Relaxed structures: LiI

Shear strain was applied to LiI between [11-20] and [0001]. The strain is the decrease of the right angle between them, in hundredths of a radian. Only the atoms relaxed in the strained cells.

LiI (P63mc), relaxed in r2SCAN (VASP):
{"group": "P6_3mc", "cell": {"a": 4.528, "c": 7.369}, "sites": [["I", "2b", "1/3", "2/3", 0.3757], ["Li", "2b", "1/3", "2/3", 0.9993]]}

LiI (P63mc), relaxed in BLYP (Quantum ESPRESSO):
{"group": "P6_3mc", "cell": {"a": 4.648, "c": 7.561}, "sites": [["I", "2b", "1/3", "2/3", 0.3757], ["Li", "2b", "1/3", "2/3", 0.9993]]}

LiI (P63mc), relaxed in PBE+SOC (SIESTA):
{"group": "P6_3mc", "cell": {"a": 4.615, "c": 7.489}, "sites": [["I", "2b", "1/3", "2/3", 0.376], ["Li", "2b", "1/3", "2/3", 0.999]]}

LiI (P63mc), +1.5% shear strain between [11-20] and [0001], relaxed in r2SCAN (VASP) (doubtful):
{"group": "Cc", "cell": {"a": 4.528, "b": 7.843, "c": 7.368, "beta": 90.86}, "sites": [["I", "4a", 0.0006, 0.3339, 0.6243], ["Li", "4a", 0.4994, 0.1674, 0.5007]]}

LiI (P63mc), +1.5% shear strain between [11-20] and [0001], relaxed in PBEsol (GPAW):
{"group": "Cc", "cell": {"a": 4.515, "b": 7.82, "c": 7.291, "beta": 90.86}, "sites": [["I", "4a", 0.0013, 0.3334, 0.6233], ["Li", "4a", 0.4987, 0.1667, 0.5017]]}

LiI (P63mc), +1.5% shear strain between [11-20] and [0001], relaxed in BLYP (Quantum ESPRESSO):
{"group": "Cc", "cell": {"a": 4.65, "b": 8.053, "c": 7.558, "beta": 90.86}, "sites": [["I", "4a", 0.0008, 0.3335, 0.6242], ["Li", "4a", 0.4992, 0.1668, 0.5008]]}

LiI (P63mc), +1.5% shear strain between [11-20] and [0001], relaxed in PBE+SOC (SIESTA):
{"group": "Cc", "cell": {"a": 4.618, "b": 7.998, "c": 7.482, "beta": 90.86}, "sites": [["I", "4a", 0.0012, 0.3334, 0.6238], ["Li", "4a", 0.4988, 0.1667, 0.5012]]}

LiI (P63mc), +3% shear strain between [11-20] and [0001], relaxed in r2SCAN (VASP) (doubtful):
{"group": "Cc", "cell": {"a": 4.529, "b": 7.843, "c": 7.369, "beta": 91.72}, "sites": [["I", "4a", 0.0016, 0.3335, 0.6244], ["Li", "4a", 0.4984, 0.1666, 0.5006]]}

LiI (P63mc), +3% shear strain between [11-20] and [0001], relaxed in PBEsol (GPAW):
{"group": "Cc", "cell": {"a": 4.515, "b": 7.82, "c": 7.291, "beta": 91.72}, "sites": [["I", "4a", 0.0025, 0.3336, 0.6234], ["Li", "4a", 0.4975, 0.1669, 0.5016]]}

LiI (P63mc), +3% shear strain between [11-20] and [0001], relaxed in BLYP (Quantum ESPRESSO):
{"group": "Cc", "cell": {"a": 4.65, "b": 8.053, "c": 7.559, "beta": 91.72}, "sites": [["I", "4a", 0.0018, 0.3335, 0.6243], ["Li", "4a", 0.4982, 0.1667, 0.5007]]}

LiI (P63mc), +3% shear strain between [11-20] and [0001], relaxed in SCAN (VASP):
{"group": "Cc", "cell": {"a": 4.504, "b": 7.801, "c": 7.401, "beta": 91.72}, "sites": [["I", "4a", 0.0037, 0.3371, 0.6255], ["Li", "4a", 0.4963, 0.171, 0.4995]]}

LiI (P63mc), +3% shear strain between [11-20] and [0001], relaxed in PBE+SOC (SIESTA):
{"group": "Cc", "cell": {"a": 4.618, "b": 7.998, "c": 7.483, "beta": 91.72}, "sites": [["I", "4a", 0.0025, 0.3336, 0.6238], ["Li", "4a", 0.4975, 0.1669, 0.5012]]}

LiI (P63mc), +4.5% shear strain between [11-20] and [0001], relaxed in r2SCAN (VASP) (doubtful):
{"group": "Cc", "cell": {"a": 4.529, "b": 7.843, "c": 7.37, "beta": 92.58}, "sites": [["I", "4a", 0.0043, 0.3286, 0.6246], ["Li", "4a", 0.4957, 0.1606, 0.5004]]}

LiI (P63mc), +4.5% shear strain between [11-20] and [0001], relaxed in PBEsol (GPAW):
{"group": "Cc", "cell": {"a": 4.516, "b": 7.82, "c": 7.293, "beta": 92.58}, "sites": [["I", "4a", 0.0038, 0.3339, 0.6235], ["Li", "4a", 0.4962, 0.1672, 0.5015]]}

LiI (P63mc), +4.5% shear strain between [11-20] and [0001], relaxed in BLYP (Quantum ESPRESSO):
{"group": "Cc", "cell": {"a": 4.651, "b": 8.053, "c": 7.56, "beta": 92.58}, "sites": [["I", "4a", 0.0032, 0.334, 0.6241], ["Li", "4a", 0.4968, 0.1671, 0.5009]]}

LiI (P63mc), +4.5% shear strain between [11-20] and [0001], relaxed in SCAN (VASP):
{"group": "Cc", "cell": {"a": 4.505, "b": 7.801, "c": 7.402, "beta": 92.58}, "sites": [["I", "4a", 0.006, 0.3366, 0.6262], ["Li", "4a", 0.494, 0.1705, 0.4988]]}

LiI (P63mc), +4.5% shear strain between [11-20] and [0001], relaxed in PBE+SOC (SIESTA):
{"group": "Cc", "cell": {"a": 4.619, "b": 7.998, "c": 7.484, "beta": 92.58}, "sites": [["I", "4a", 0.0038, 0.3337, 0.6237], ["Li", "4a", 0.4962, 0.167, 0.5013]]}
